Relaxed structures: MgTe3

Films of MgTe3 with (100) faces were cut to different thicknesses. Each has the bulk's composition, and bare surfaces. The in-plane lattice was held at the bulk's, and all atoms relaxed.

The (100) surface of MgTe3 (P-421m), 3.9 Å film, relaxed in PBEsol (VASP):
4
Lattice="7.7722 0 0 0 4.3373 0 0 0 16.1339" pbc="T T F"
Te 6.166 0.517 6.677
Mg 3.886 0.51 8.067
Te 0 2.691 8.067
Te 1.606 0.517 9.457

The (100) surface of MgTe3 (P-421m), 7.8 Å film, relaxed in PBEsol (VASP) (doubtful: the cells may differ in a second way, such as a distortion that only some of them made, so their differences needn't come from the stated change):
8
Lattice="7.7722 0 0 0 4.3373 0 0 0 20.0197" pbc="T T F"
Te 5.71 1.084 6.941
Te 7.545 3.253 7.582
Te 1.688 1.084 8.985
Mg 4.487 1.084 9.518
Mg 0.601 3.253 10.502
Te 5.574 3.253 11.034
Te 3.659 1.084 12.438
Te 1.824 3.253 13.078

The (100) surface of MgTe3 (P-421m), 11.7 Å film, relaxed in PBEsol (VASP) (doubtful: the cells may differ in a second way, such as a distortion that only some of them made, so their differences needn't come from the stated change):
12
Lattice="7.7722 0 0 0 4.3373 0 0 0 23.9056" pbc="T T F"
Te 5.961 0.853 6.928
Te 0.066 2.665 7.978
Mg 4.521 0.943 9.332
Te 1.695 0.83 9.547
Te 6.2 3.027 10.424
Mg 0 0.94 11.953
Te 3.886 4.011 11.953
Te 1.572 3.027 13.482
Te 6.077 0.83 14.359
Mg 3.251 0.943 14.574
Te 7.706 2.665 15.927
Te 1.812 0.853 16.977

The (100) surface of MgTe3 (P-421m), 15.5 Å film, relaxed in PBEsol (VASP) (doubtful: the cells may differ in a second way, such as a distortion that only some of them made, so their differences needn't come from the stated change):
16
Lattice="7.7722 0 0 0 4.3373 0 0 0 27.7914" pbc="T T F"
Te 5.82 2.17 6.695
Te 7.616 0.001 7.447
Te 1.697 2.17 8.947
Mg 4.538 2.17 9.235
Mg 0.549 0.001 10.43
Te 5.495 0.001 10.792
Te 3.595 2.17 12.321
Te 1.779 0.001 13.051
Te 5.665 4.336 14.741
Te 7.481 2.168 15.47
Te 1.609 4.336 17
Mg 4.435 4.336 17.361
Mg 0.652 2.168 18.557
Te 5.583 2.167 18.845
Te 3.73 4.336 20.345
Te 1.934 2.167 21.097
